Relaxed structures from a DFT study of Cr on Ga's site in Ga2O3 (C2/m)

They can include metastable forms and reference structures, such as a clean host or a free molecule. Learned potentials proposed many of the starting structures, and made any amorphous part.

A periodic cell (CrGa31O48, charge +3), relaxed in r2SCAN:
80
Lattice="7.5168 1.5199 -5.6385 -6.1282 7.5993 -0.0024 4.7396 7.5993 5.6432" pbc="T T T"
O 3.44 6.099 -5.307
Ga 5.175 3.038 -4.619
Ga 5.338 6.076 -4.603
O 7.327 2.918 -4.21
O 1.19 7.733 -4.218
Ga 2.181 6.027 -3.968
Cr 2.071 9.12 -3.972
O 4.999 4.539 -3.452
O 4.978 7.601 -3.451
O 4.963 1.531 -3.437
O 2.591 9.121 -2.41
O 2.578 3.085 -2.254
O 2.568 6.109 -2.202
O 8.715 7.59 -2.179
O 2.565 12.144 -2.184
Ga 5.429 4.545 -1.661
Ga 5.435 7.587 -1.661
Ga 5.436 10.649 -1.67
Ga -0.689 6.093 -1.649
Ga -0.722 9.112 -1.648
O 0.29 4.562 -1.375
O 6.418 6.064 -1.363
O 0.341 7.62 -1.428
O 6.415 9.119 -1.397
O 0.332 10.614 -1.438
O 6.428 12.171 -1.399
Ga 2.206 1.598 -1.145
Ga 2.201 4.56 -1.055
Ga 8.305 9.122 -1.071
Ga 8.314 6.097 -1.025
Ga 2.184 7.519 -0.94
Ga 2.18 10.729 -0.936
O 4.088 4.538 -0.361
O -2.067 6.13 -0.355
O 4.069 7.614 -0.38
O -2.086 9.066 -0.361
O 4.074 10.636 -0.381
O 10.212 9.125 -0.319
O 4.088 13.719 -0.321
O 2.034 3.004 0.329
O 2.037 9.127 0.268
O 8.108 10.645 0.321
O 2.044 6.041 0.363
O 8.095 7.613 0.361
O 2.037 12.197 0.379
O -4.211 7.597 0.56
Ga 3.929 9.121 1.032
Ga -2.197 10.63 1.044
Ga 3.784 15.219 1.028
Ga 3.921 6.059 1.063
Ga -2.079 7.596 1.082
Ga 3.922 12.19 1.069
O -0.211 7.592 1.333
O -0.284 10.617 1.316
O -0.275 4.548 1.372
O 5.806 6.071 1.415
O 5.808 9.123 1.398
O 5.829 12.204 1.353
Ga 6.78 10.652 1.63
Ga 0.8 3.111 1.689
Ga 0.735 6.064 1.697
Ga 6.781 7.599 1.687
Ga 0.743 9.128 1.654
Ga 0.672 12.149 1.653
O 3.539 4.537 2.211
O 3.549 7.601 2.197
O -2.56 9.099 2.187
O 3.572 10.644 2.189
O 3.607 13.734 2.213
O 1.21 9.11 3.42
O 1.216 12.121 3.405
O 1.116 15.197 3.489
Ga 4.02 7.601 3.971
Ga 4.028 10.638 3.969
Ga -2.11 12.163 3.982
O 5.024 9.117 4.347
O -1.102 13.682 4.348
Ga 0.827 13.601 4.51
Ga 0.813 10.618 4.561
O 2.708 10.616 5.305

A periodic cell (CrGa31O48, charge +1, atomic moments summing to 1.9 μB), relaxed in r2SCAN:
80
Lattice="7.5168 1.5199 -5.6385 -6.1282 7.5993 -0.0024 4.7396 7.5993 5.6432" pbc="T T T"
O 3.428 6.082 -5.286
Ga 5.285 3.029 -4.595
Ga 5.317 6.077 -4.589
O 7.268 2.968 -4.226
O 1.14 7.687 -4.233
Ga 8.241 4.568 -3.959
Ga 2.108 6.087 -3.97
Cr 2.158 9.128 -3.948
O 4.94 1.524 -3.428
O 4.989 4.546 -3.436
O 4.937 7.605 -3.435
O 2.569 3.056 -2.211
O 2.562 6.091 -2.198
O 8.704 7.596 -2.185
O 2.539 9.123 -2.233
O 2.561 12.157 -2.188
Ga 5.427 4.556 -1.652
Ga -0.691 6.084 -1.65
Ga 5.431 7.595 -1.658
Ga -0.702 9.118 -1.659
Ga 5.429 10.636 -1.663
O 0.295 4.56 -1.367
O 6.422 6.077 -1.364
O 0.308 7.606 -1.371
O 6.425 9.117 -1.379
O 0.304 10.635 -1.374
O 6.425 12.155 -1.384
Ga 2.208 1.543 -1.069
Ga 2.203 4.562 -1.041
Ga 8.328 6.088 -1.026
Ga 2.198 7.57 -0.998
Ga 8.329 9.121 -1.041
Ga 2.194 10.676 -0.993
O 4.086 7.61 -0.358
O -2.045 9.104 -0.351
O 4.087 10.64 -0.358
O 4.09 4.557 -0.348
O -2.04 6.092 -0.348
O 10.223 9.121 -0.336
O 4.101 13.696 -0.333
O 2.038 9.124 0.335
O 2.031 3.028 0.353
O 2.037 6.071 0.365
O -4.115 7.595 0.39
O 8.15 7.604 0.363
O 8.153 10.642 0.353
O 2.038 12.175 0.375
Ga -2.156 7.596 1.047
Ga 3.933 9.125 1.049
Ga -2.209 10.634 1.049
Ga 3.897 15.217 1.044
Ga 3.925 6.077 1.058
Ga 3.929 12.174 1.059
O -0.292 4.55 1.384
O 5.827 6.08 1.394
O -0.27 7.592 1.38
O 5.832 9.128 1.387
O -0.297 10.629 1.371
O 5.836 12.185 1.371
Ga 0.715 6.066 1.685
Ga 6.822 7.604 1.675
Ga 0.717 9.119 1.669
Ga 6.821 10.654 1.661
Ga 0.689 12.155 1.672
O 3.556 4.552 2.209
O 3.567 7.604 2.208
O -2.592 9.102 2.202
O 3.573 10.647 2.204
O 3.604 13.708 2.212
O 1.192 9.116 3.439
O 1.193 12.145 3.438
O 1.161 15.198 3.456
Ga 4.04 7.595 3.984
Ga 4.037 10.638 3.981
Ga -2.096 12.153 3.978
O 5.034 9.119 4.297
O -1.094 13.67 4.293
Ga 0.814 10.627 4.597
Ga 0.82 13.657 4.576
O 2.714 10.626 5.306

A periodic cell (CrGa31O48, charge -1, atomic moments summing to 3.4 μB), relaxed in r2SCAN:
80
Lattice="7.5168 1.5199 -5.6385 -6.1282 7.5993 -0.0024 4.7396 7.5993 5.6432" pbc="T T T"
O 3.421 6.062 -5.297
Ga 5.348 3.036 -4.594
Ga 5.298 6.073 -4.604
O 7.207 3.073 -4.27
O 1.108 7.593 -4.264
Ga 8.214 4.547 -3.971
Ga 2.084 6.102 -3.971
Cr 2.329 9.186 -3.913
O 4.877 7.627 -3.46
O 4.942 1.522 -3.441
O 4.924 4.566 -3.439
O 2.58 3.042 -2.215
O 2.56 6.082 -2.186
O 8.699 7.609 -2.208
O 2.56 12.171 -2.188
O 2.474 9.132 -2.033
Ga 5.406 4.58 -1.671
Ga -0.695 6.067 -1.681
Ga 5.385 7.61 -1.683
Ga -0.663 9.132 -1.69
Ga 5.392 10.628 -1.678
O 0.305 4.553 -1.374
O 6.409 6.103 -1.398
O 6.409 9.116 -1.394
O 6.411 12.137 -1.393
O 0.27 7.588 -1.336
O 0.274 10.674 -1.341
Ga 2.234 1.499 -1.104
Ga 2.207 4.556 -1.046
Ga 8.331 6.092 -1.049
Ga 2.175 7.595 -0.991
Ga 8.332 9.116 -1.031
Ga 2.18 10.666 -0.989
O -2.013 6.045 -0.365
O -2.004 9.143 -0.374
O 10.229 9.115 -0.352
O 4.094 13.669 -0.358
O 4.086 4.575 -0.35
O 4.089 7.601 -0.333
O 4.092 10.648 -0.335
O -4.032 7.597 0.161
O 2.034 3.051 0.343
O 8.177 7.597 0.328
O 2.025 6.087 0.373
O 2.025 9.124 0.45
O 8.169 10.629 0.353
O 2.027 12.169 0.367
Ga -2.197 7.6 0.969
Ga -2.224 10.635 1.031
Ga 3.941 12.165 1.046
Ga 3.92 6.083 1.058
Ga 3.914 9.122 1.073
Ga 3.984 15.207 1.051
O -0.311 4.564 1.39
O 5.831 6.07 1.355
O -0.32 7.596 1.399
O 5.833 9.121 1.357
O -0.324 10.634 1.403
O 5.846 12.156 1.377
Ga 6.833 7.595 1.611
Ga 0.685 6.077 1.668
Ga 0.673 9.115 1.703
Ga 6.838 10.637 1.658
Ga 0.687 12.149 1.666
O 3.551 4.553 2.201
O 3.58 7.593 2.226
O -2.617 9.093 2.181
O 3.577 10.653 2.218
O 3.566 13.676 2.195
O 1.178 12.141 3.431
O 1.223 15.185 3.351
O 1.173 9.116 3.461
Ga 4.061 7.592 4.004
Ga 4.046 10.632 3.991
Ga -2.095 12.146 3.972
O 5.057 9.118 4.235
O -1.082 13.657 4.224
Ga 0.804 10.634 4.614
Ga 0.827 13.683 4.55
O 2.704 10.637 5.284

A periodic cell (CrGa31O48, atomic moments summing to 2.7 μB), relaxed in r2SCAN:
80
Lattice="7.5168 1.5199 -5.6385 -6.1282 7.5993 -0.0024 4.7396 7.5993 5.6432" pbc="T T T"
O 3.424 6.061 -5.293
Ga 5.36 3.024 -4.589
Ga 5.299 6.071 -4.597
O 7.286 2.984 -4.224
O 1.169 7.676 -4.248
Ga 8.219 4.554 -3.956
Ga 2.101 6.107 -3.964
Cr 2.317 9.131 -3.907
O 4.851 7.624 -3.451
O 4.962 1.528 -3.427
O 4.977 4.549 -3.436
O 2.575 3.05 -2.21
O 2.553 6.096 -2.18
O 8.701 7.606 -2.193
O 2.554 12.169 -2.178
O 2.463 9.134 -2.064
Ga 5.412 4.58 -1.653
Ga -0.686 6.075 -1.662
Ga 5.39 7.613 -1.675
Ga -0.669 9.135 -1.667
Ga 5.388 10.626 -1.677
O 0.302 4.556 -1.361
O 6.41 6.107 -1.387
O 6.411 9.12 -1.395
O 6.413 12.13 -1.395
O 0.278 7.598 -1.323
O 0.277 10.672 -1.323
Ga 2.224 1.509 -1.097
Ga 2.204 4.56 -1.039
Ga 8.331 6.096 -1.031
Ga 2.176 7.595 -0.972
Ga 8.334 9.119 -1.025
Ga 2.176 10.67 -0.973
O -2.022 6.054 -0.358
O -2.021 9.131 -0.361
O 4.08 4.571 -0.345
O 4.082 7.608 -0.336
O 10.239 9.117 -0.343
O 4.085 10.65 -0.336
O 4.108 13.692 -0.342
O -4.061 7.587 0.201
O 8.179 7.604 0.346
O 2.025 3.039 0.35
O 2.025 6.08 0.379
O 2.027 9.129 0.434
O 8.177 10.634 0.363
O 2.033 12.18 0.382
Ga -2.192 7.593 0.983
Ga -2.232 10.632 1.04
Ga 3.918 6.079 1.064
Ga 3.922 9.126 1.076
Ga 3.941 12.176 1.054
Ga 3.973 15.227 1.052
O -0.313 4.555 1.397
O 5.828 6.07 1.364
O -0.319 7.589 1.409
O 5.838 9.132 1.363
O -0.331 10.623 1.409
O 5.851 12.182 1.373
Ga 6.827 7.599 1.626
Ga 0.692 6.069 1.683
Ga 0.68 9.11 1.703
Ga 6.838 10.653 1.66
Ga 0.68 12.145 1.672
O 3.547 4.547 2.207
O 3.586 7.596 2.225
O -2.675 9.077 2.188
O 3.586 10.661 2.215
O 3.623 13.705 2.203
O 1.189 12.132 3.435
O 1.212 15.185 3.376
O 1.183 9.111 3.46
Ga 4.065 7.589 4.001
Ga 4.048 10.635 3.988
Ga -2.093 12.14 3.973
O -1.081 13.652 4.242
O 5.052 9.119 4.254
Ga 0.829 13.669 4.549
Ga 0.811 10.622 4.615
O 2.723 10.621 5.302

A periodic cell (CrGa31O48, charge +2, atomic moments summing to 0.9 μB), relaxed in r2SCAN:
80
Lattice="7.5168 1.5199 -5.6385 -6.1282 7.5993 -0.0024 4.7396 7.5993 5.6432" pbc="T T T"
O 3.436 6.088 -5.301
Ga 5.244 3.03 -4.609
Ga 5.328 6.074 -4.601
O 7.31 2.934 -4.221
O 1.182 7.715 -4.224
Ga 8.277 4.587 -3.957
Ga 2.15 6.063 -3.967
Cr 2.137 9.124 -3.953
O 4.957 1.528 -3.432
O 4.998 4.542 -3.447
O 4.953 7.599 -3.445
O 2.529 9.121 -2.308
O 2.574 3.075 -2.235
O 2.567 6.104 -2.195
O 8.707 7.593 -2.184
O 2.564 12.151 -2.186
Ga 5.426 4.555 -1.659
Ga 5.432 7.592 -1.662
Ga -0.712 9.118 -1.653
Ga 5.43 10.64 -1.671
Ga -0.692 6.091 -1.65
O 0.294 4.566 -1.371
O 6.42 6.073 -1.361
O 0.321 7.614 -1.399
O 6.422 9.118 -1.39
O 0.315 10.629 -1.408
O 6.427 12.159 -1.397
Ga 2.206 1.575 -1.118
Ga 8.322 9.121 -1.055
Ga 2.204 4.564 -1.047
Ga 8.325 6.093 -1.026
Ga 2.184 7.544 -0.96
Ga 2.182 10.704 -0.964
O 4.089 4.551 -0.355
O -2.06 6.112 -0.357
O 4.075 7.617 -0.371
O -2.072 9.082 -0.361
O 4.078 10.637 -0.374
O 10.224 9.123 -0.332
O 4.098 13.71 -0.328
O 2.034 3.017 0.337
O 2.037 9.128 0.304
O 8.138 10.643 0.335
O 2.038 6.059 0.369
O 8.133 7.61 0.361
O 2.04 12.185 0.375
O -4.178 7.592 0.461
Ga 3.934 9.126 1.041
Ga -2.206 10.633 1.044
Ga 3.857 15.225 1.036
Ga 3.923 6.07 1.06
Ga -2.132 7.592 1.059
Ga 3.93 12.186 1.062
O -0.294 10.621 1.337
O -0.283 4.542 1.378
O 5.817 6.076 1.406
O -0.251 7.59 1.351
O 5.826 9.127 1.39
O 5.839 12.198 1.358
Ga 6.808 10.656 1.641
Ga 0.717 6.063 1.691
Ga 6.808 7.602 1.673
Ga 0.724 9.119 1.66
Ga 0.679 12.15 1.656
O 3.548 4.545 2.209
O 3.565 7.606 2.202
O -2.583 9.098 2.19
O 3.58 10.65 2.194
O 3.612 13.725 2.21
O 1.2 9.111 3.426
O 1.206 12.127 3.414
O 1.131 15.197 3.468
Ga 4.038 7.597 3.976
Ga 4.035 10.642 3.972
Ga -2.102 12.154 3.978
O 5.029 9.122 4.322
O -1.098 13.671 4.323
Ga 0.823 13.621 4.53
Ga 0.816 10.62 4.578
O 2.715 10.62 5.302

A periodic cell (CrGa31O48, charge +3), relaxed in r2SCAN:
80
Lattice="7.5168 1.5199 -5.6385 -6.1282 7.5993 -0.0024 4.7396 7.5993 5.6432" pbc="T T T"
O 3.461 6.136 -5.279
Ga 5.333 5.983 -4.711
Ga 5.293 3.013 -4.61
O 7.206 3.043 -4.278
O 1.08 7.6 -4.262
Ga 8.202 4.558 -3.971
Ga 2.081 6.079 -3.995
Ga 2.031 9.121 -3.946
O 4.941 4.567 -3.479
O 5.026 7.782 -3.46
O 4.921 1.511 -3.431
O 2.596 3.048 -2.196
O 2.605 6.112 -2.23
O 8.665 7.601 -2.229
O 2.606 9.133 -2.209
O 2.581 12.145 -2.214
Ga 5.411 4.544 -1.707
Ga -0.686 6.082 -1.664
Ga -0.711 9.098 -1.673
O 6.423 6.066 -1.451
Ga 5.463 7.591 -1.526
Ga 5.457 10.643 -1.506
O 0.304 4.56 -1.353
O 6.441 9.116 -1.412
O 0.268 10.626 -1.371
O 6.421 12.168 -1.416
O 0.299 7.6 -1.329
Ga 2.206 1.539 -1.066
Ga 2.213 4.593 -1.088
Ga 2.214 7.609 -1.061
Ga 8.338 6.07 -1.044
Ga 8.365 9.104 -1.038
Ga 2.184 10.644 -1.039
O 4.085 4.582 -0.384
O 10.219 9.111 -0.35
O -2.025 6.157 -0.302
O 4.081 7.608 -0.337
O -2.029 9.026 -0.288
O 4.069 10.634 -0.331
O 4.081 13.676 -0.349
O 2.029 6.086 0.34
O 8.146 7.593 0.341
O 2.019 9.105 0.343
O 8.154 10.648 0.324
O 2.015 12.152 0.344
O 2.074 2.981 0.392
O -3.99 7.597 0.469
Ga -2.189 10.742 0.962
Ga 3.906 15.19 1.044
Ga 3.917 6.097 1.067
Cr -2.218 7.6 1.149
Ga 3.913 9.123 1.081
Ga 3.905 12.166 1.067
O -0.408 7.59 1.325
O -0.329 4.569 1.356
O 5.827 6.09 1.362
O 5.84 9.123 1.364
O -0.344 10.624 1.381
O 5.835 12.157 1.362
Ga 0.725 6.048 1.644
Ga 0.712 9.142 1.634
Ga 6.838 7.603 1.683
Ga 6.845 10.642 1.668
Ga 0.687 12.165 1.652
O 3.552 4.556 2.201
O 3.548 7.602 2.218
O -2.489 8.923 2.195
O 3.551 10.639 2.209
O 3.548 13.683 2.222
O 1.137 9.08 3.397
O 1.18 12.145 3.425
O 1.176 15.198 3.475
Ga 4.041 7.597 3.986
Ga 4.071 10.626 3.961
Ga -2.111 12.177 3.979
O 5.058 9.105 4.292
O -1.085 13.681 4.291
Ga 0.824 10.612 4.548
Ga 0.814 13.652 4.559
O 2.701 10.614 5.237

A periodic cell (CrGa31O48, charge +3, atomic moments summing to 1.8 μB), relaxed in r2SCAN:
80
Lattice="7.5168 1.5199 -5.6385 -6.1282 7.5993 -0.0024 4.7396 7.5993 5.6432" pbc="T T T"
O 3.442 6.112 -5.286
Ga 5.298 3.035 -4.606
Ga 5.316 6.039 -4.649
O 7.214 3.04 -4.29
O 1.087 7.606 -4.286
Ga 8.204 4.563 -3.981
Ga 2.081 6.078 -3.994
Ga 2.061 9.124 -3.958
O 5.032 7.72 -3.456
O 4.94 1.518 -3.432
O 4.95 4.572 -3.449
O 2.584 3.045 -2.21
O 2.59 6.098 -2.226
O 8.669 7.609 -2.223
O 2.59 9.125 -2.208
O 2.577 12.148 -2.216
Ga 5.42 4.551 -1.67
Ga -0.687 6.075 -1.658
Ga -0.706 9.105 -1.664
Ga 5.441 7.603 -1.586
Ga 5.432 10.627 -1.585
O 0.305 4.554 -1.359
O 6.423 6.076 -1.411
O 6.444 9.117 -1.4
O 0.282 10.628 -1.371
O 6.42 12.153 -1.395
O 0.299 7.596 -1.348
Ga 2.214 1.541 -1.06
Ga 2.214 4.576 -1.064
Ga 2.211 7.602 -1.055
Ga 8.334 6.074 -1.042
Ga 8.344 9.114 -1.027
Ga 2.192 10.638 -1.04
O 4.084 4.567 -0.361
O 4.083 13.678 -0.352
O -2.026 6.12 -0.312
O 4.083 7.602 -0.344
O -2.03 9.075 -0.306
O 10.215 9.117 -0.349
O 4.076 10.628 -0.342
O 2.029 6.088 0.346
O 8.159 10.65 0.339
O 2.023 12.152 0.346
O 2.052 3.008 0.371
O -3.993 7.597 0.445
O 8.153 7.595 0.351
O 2.021 9.102 0.35
Ga -2.204 10.683 1.003
Ga 3.903 12.156 1.048
Ga 3.907 15.196 1.037
Ga 3.917 6.084 1.052
Cr -2.191 7.598 1.085
Ga 3.913 9.116 1.062
O -0.39 7.595 1.295
O -0.319 4.567 1.364
O 5.825 6.086 1.369
O 5.83 9.121 1.365
O -0.327 10.634 1.379
O 5.823 12.161 1.356
Ga 0.717 6.053 1.646
Ga 0.705 9.144 1.641
Ga 0.69 12.163 1.649
Ga 6.83 7.603 1.675
Ga 6.829 10.643 1.656
O 3.553 4.552 2.21
O 3.557 7.595 2.219
O -2.487 8.994 2.185
O 3.557 10.633 2.214
O 3.56 13.68 2.216
O 1.148 9.089 3.407
O 1.183 12.149 3.425
O 1.173 15.198 3.464
Ga 4.038 7.593 3.991
Ga 4.054 10.627 3.981
Ga -2.099 12.161 3.985
O 5.053 9.104 4.299
O -1.083 13.676 4.299
Ga 0.818 10.622 4.574
Ga 0.824 13.655 4.573
O 2.697 10.632 5.266

A periodic cell (CrGa31O48, charge +1, atomic moments summing to 1.8 μB), relaxed in r2SCAN:
80
Lattice="7.5168 1.5199 -5.6385 -6.1282 7.5993 -0.0024 4.7396 7.5993 5.6432" pbc="T T T"
O 3.438 6.106 -5.281
Ga 5.313 3.046 -4.596
Ga 5.316 6.07 -4.612
O 7.226 3.048 -4.271
O 1.097 7.615 -4.267
Ga 8.216 4.57 -3.973
Ga 2.086 6.089 -3.982
Ga 2.088 9.131 -3.971
O 4.948 1.527 -3.435
O 4.957 4.576 -3.44
O 5.001 7.683 -3.449
O 2.586 3.049 -2.197
O 2.586 6.097 -2.212
O 8.679 7.617 -2.213
O 2.581 9.132 -2.205
O 2.578 12.163 -2.207
Ga 5.425 4.564 -1.664
Ga -0.687 6.084 -1.665
Ga -0.697 9.119 -1.671
Ga 5.44 7.613 -1.631
Ga 5.437 10.64 -1.631
O 0.306 4.565 -1.365
O 6.426 6.087 -1.395
O 0.302 7.605 -1.355
O 6.441 9.127 -1.381
O 0.291 10.642 -1.372
O 6.425 12.166 -1.387
Ga 2.208 1.536 -1.051
Ga 2.217 7.611 -1.053
Ga 2.217 4.575 -1.05
Ga 8.338 6.086 -1.043
Ga 8.343 9.127 -1.03
Ga 2.203 10.648 -1.043
O 4.095 4.571 -0.35
O 10.222 9.128 -0.351
O 4.092 10.643 -0.35
O 4.093 13.689 -0.352
O -2.019 6.114 -0.326
O 4.097 7.611 -0.35
O -2.02 9.097 -0.323
O 2.05 3.032 0.365
O 2.035 6.096 0.351
O -4.034 7.606 0.387
O 8.164 7.605 0.354
O 2.031 9.119 0.354
O 8.167 10.656 0.352
O 2.035 12.165 0.352
Cr -2.174 7.606 1.044
Ga -2.202 10.662 1.036
Ga 3.923 15.205 1.043
Ga 3.929 6.09 1.054
Ga 3.929 9.129 1.058
Ga 3.923 12.167 1.05
O -0.343 7.608 1.331
O -0.303 4.571 1.372
O 5.836 6.094 1.381
O 5.841 9.131 1.378
O -0.305 10.653 1.38
O 5.836 12.168 1.376
Ga 0.715 6.071 1.656
Ga 6.839 7.612 1.675
Ga 0.708 9.149 1.655
Ga 6.839 10.651 1.671
Ga 0.705 12.175 1.664
O 3.56 4.562 2.209
O 3.564 7.607 2.207
O -2.518 9.057 2.193
O 3.565 10.646 2.209
O 3.567 13.689 2.211
O 1.162 9.113 3.423
O 1.189 12.165 3.439
O 1.184 15.206 3.454
Ga 4.039 7.606 3.979
Ga 4.05 10.641 3.979
Ga -2.09 12.17 3.98
O 5.047 9.12 4.278
O -1.086 13.689 4.277
Ga 0.82 10.64 4.587
Ga 0.817 13.676 4.587
O 2.706 10.647 5.28

A periodic cell (CrGa31O48, charge -1), relaxed in r2SCAN:
80
Lattice="7.5168 1.5199 -5.6385 -6.1282 7.5993 -0.0024 4.7396 7.5993 5.6432" pbc="T T T"
O 3.401 6.056 -5.284
Ga 5.314 3.033 -4.585
Ga 5.301 6.076 -4.578
O 7.226 3.03 -4.254
O 1.09 7.604 -4.261
Ga 8.216 4.557 -3.963
Ga 2.081 6.081 -3.97
Ga 2.115 9.114 -3.98
O 4.943 1.516 -3.429
O 4.944 4.542 -3.427
O 4.926 7.565 -3.426
O 2.554 3.047 -2.2
O 2.551 6.081 -2.195
O 8.681 7.6 -2.195
O 2.557 9.116 -2.195
O 2.561 12.159 -2.192
Ga 5.419 4.561 -1.653
Ga 5.409 7.599 -1.672
Ga 5.412 10.635 -1.678
Ga -0.731 6.074 -1.644
Ga -0.725 9.127 -1.649
O 0.288 4.562 -1.373
O 6.417 6.081 -1.358
O 0.275 7.599 -1.381
O 6.411 9.116 -1.358
O 0.294 10.641 -1.373
O 6.416 12.153 -1.362
Ga 2.21 1.522 -1.03
Ga 2.195 4.563 -1.034
Ga 8.326 6.08 -1.036
Ga 2.187 7.598 -1.037
Ga 8.321 9.119 -1.035
Ga 2.199 10.637 -1.039
O 4.084 4.582 -0.346
O -2.053 6.003 -0.342
O 4.083 7.606 -0.345
O 10.215 9.113 -0.345
O -2.05 9.192 -0.346
O 4.089 10.637 -0.344
O 4.087 13.678 -0.345
O -4.101 7.593 0.322
O 2.012 3.056 0.353
O 2.02 6.087 0.36
O 8.161 7.598 0.364
O 2.028 9.124 0.358
O 8.158 10.629 0.364
O 2.031 12.16 0.361
Ga 3.917 6.088 1.05
Cr -2.202 7.595 1.027
Ga 3.917 9.121 1.053
Ga -2.214 10.643 1.051
Ga 3.916 12.155 1.055
Ga 3.922 15.195 1.057
O -0.298 4.555 1.394
O 5.828 6.09 1.388
O -0.305 7.609 1.362
O 5.825 9.122 1.389
O -0.296 10.651 1.385
O 5.819 12.16 1.389
Ga 0.681 6.086 1.67
Ga 6.83 7.607 1.678
Ga 0.691 9.126 1.67
Ga 6.823 10.644 1.672
Ga 0.698 12.169 1.671
O 3.55 4.576 2.21
O 3.557 7.604 2.213
O -2.592 9.154 2.205
O 3.555 10.637 2.217
O 3.555 13.676 2.214
O 1.167 9.117 3.445
O 1.171 12.151 3.442
O 1.192 15.199 3.444
Ga 4.036 7.595 3.987
Ga 4.035 10.636 3.992
Ga -2.095 12.152 3.979
O 5.036 9.115 4.267
O -1.096 13.673 4.26
Ga 0.807 10.634 4.606
Ga 0.816 13.671 4.609
O 2.699 10.616 5.298

A periodic cell (CrGa31O48, charge -1, atomic moments summing to 3.5 μB), relaxed in r2SCAN:
80
Lattice="7.5168 1.5199 -5.6385 -6.1282 7.5993 -0.0024 4.7396 7.5993 5.6432" pbc="T T T"
O 3.422 6.078 -5.292
Ga 5.312 3.041 -4.593
Ga 5.311 6.079 -4.593
O 7.22 3.04 -4.26
O 1.091 7.602 -4.264
Ga 8.221 4.561 -3.973
Ga 2.09 6.081 -3.98
Ga 2.096 9.12 -3.974
O 4.944 1.519 -3.437
O 4.948 4.561 -3.435
O 4.955 7.61 -3.445
O 2.571 3.041 -2.204
O 2.571 6.079 -2.206
O 8.702 7.6 -2.201
O 2.57 9.117 -2.2
O 2.572 12.157 -2.203
Ga 5.424 4.558 -1.661
Ga -0.7 6.073 -1.667
Ga 5.425 7.602 -1.669
Ga -0.703 9.114 -1.669
Ga 5.422 10.627 -1.672
O 0.3 4.555 -1.376
O 6.426 6.079 -1.381
O 0.298 7.595 -1.375
O 6.43 9.116 -1.366
O 0.296 10.635 -1.379
O 6.424 12.149 -1.382
Ga 2.205 1.523 -1.048
Ga 2.209 4.561 -1.044
Ga 8.336 6.081 -1.043
Ga 2.207 7.596 -1.045
Ga 8.337 9.12 -1.04
Ga 2.205 10.636 -1.045
O -2.034 6.074 -0.355
O 4.095 7.597 -0.352
O -2.034 9.121 -0.356
O 4.094 10.634 -0.353
O 4.094 4.559 -0.348
O 10.223 9.118 -0.345
O 4.095 13.677 -0.348
O -4.1 7.597 0.347
O 2.033 12.157 0.347
O 2.034 3.038 0.351
O 2.032 6.079 0.352
O 8.162 7.597 0.354
O 2.033 9.115 0.352
O 8.163 10.64 0.353
Ga 3.923 6.079 1.048
Cr -2.207 7.598 0.989
Ga 3.924 9.119 1.046
Ga -2.208 10.637 1.045
Ga 3.921 12.155 1.043
Ga 3.921 15.197 1.046
O -0.299 4.559 1.377
O 5.831 6.079 1.38
O -0.293 7.6 1.391
O 5.83 9.12 1.384
O -0.3 10.642 1.375
O 5.828 12.16 1.378
Ga 0.701 6.079 1.666
Ga 6.832 7.6 1.667
Ga 0.701 9.123 1.664
Ga 6.831 10.641 1.665
Ga 0.706 12.159 1.663
O 3.558 4.556 2.205
O 3.56 7.598 2.204
O -2.563 9.106 2.192
O 3.562 10.637 2.205
O 3.56 13.676 2.204
O 1.185 9.117 3.436
O 1.182 12.153 3.437
O 1.18 15.197 3.44
Ga 4.033 7.594 3.978
Ga 4.038 10.634 3.979
Ga -2.094 12.151 3.975
O 5.038 9.113 4.269
O -1.092 13.673 4.263
Ga 0.816 10.633 4.594
Ga 0.815 13.671 4.591
O 2.706 10.638 5.292

A periodic cell (CrGa31O48, atomic moments summing to 2.7 μB), relaxed in r2SCAN:
80
Lattice="7.5168 1.5199 -5.6385 -6.1282 7.5993 -0.0024 4.7396 7.5993 5.6432" pbc="T T T"
O 3.428 6.089 -5.284
Ga 5.318 3.049 -4.594
Ga 5.32 6.091 -4.592
O 7.226 3.05 -4.26
O 1.096 7.611 -4.265
Ga 8.226 4.571 -3.972
Ga 2.093 6.092 -3.975
Ga 2.096 9.129 -3.973
O 4.955 1.528 -3.436
O 4.958 4.571 -3.435
O 4.966 7.617 -3.44
O 2.572 3.05 -2.201
O 2.573 6.091 -2.202
O 8.704 7.608 -2.196
O 2.57 9.127 -2.2
O 2.573 12.165 -2.201
Ga 5.431 4.567 -1.661
Ga -0.693 6.084 -1.663
Ga 5.434 7.612 -1.666
Ga -0.695 9.125 -1.667
Ga 5.432 10.638 -1.668
O 0.304 4.565 -1.373
O 6.429 6.088 -1.375
O 0.302 7.605 -1.373
O 6.433 9.126 -1.36
O 0.3 10.646 -1.376
O 6.427 12.162 -1.376
Ga 2.206 1.53 -1.046
Ga 2.213 4.571 -1.04
Ga 8.338 6.087 -1.041
Ga 2.211 7.608 -1.039
Ga 8.341 9.13 -1.038
Ga 2.209 10.645 -1.042
O 4.099 4.569 -0.351
O -2.032 6.084 -0.358
O 4.101 7.609 -0.352
O -2.031 9.131 -0.359
O 4.099 10.648 -0.354
O 4.099 13.687 -0.352
O 10.227 9.128 -0.348
O 2.041 3.046 0.355
O 2.041 6.09 0.357
O -4.094 7.606 0.353
O 8.169 7.606 0.358
O 2.042 9.128 0.358
O 8.17 10.65 0.359
O 2.042 12.167 0.354
Ga 3.931 6.089 1.046
Cr -2.198 7.608 0.994
Ga 3.933 9.131 1.046
Ga -2.199 10.646 1.043
Ga 3.931 12.167 1.045
Ga 3.927 15.205 1.046
O -0.288 4.569 1.376
O 5.839 6.09 1.379
O -0.282 7.61 1.391
O 5.84 9.131 1.385
O -0.291 10.652 1.374
O 5.838 12.17 1.379
Ga 0.707 6.089 1.67
Ga 6.837 7.611 1.668
Ga 0.705 9.133 1.667
Ga 6.837 10.652 1.669
Ga 0.709 12.169 1.664
O 3.568 4.566 2.204
O 3.572 7.609 2.204
O -2.553 9.119 2.196
O 3.572 10.649 2.207
O 3.569 13.686 2.207
O 1.185 9.129 3.44
O 1.182 12.165 3.438
O 1.181 15.205 3.441
Ga 4.04 7.604 3.979
Ga 4.043 10.645 3.982
Ga -2.087 12.161 3.976
O 5.039 9.124 4.271
O -1.091 13.683 4.265
Ga 0.82 10.646 4.599
Ga 0.816 13.681 4.594
O 2.71 10.649 5.291
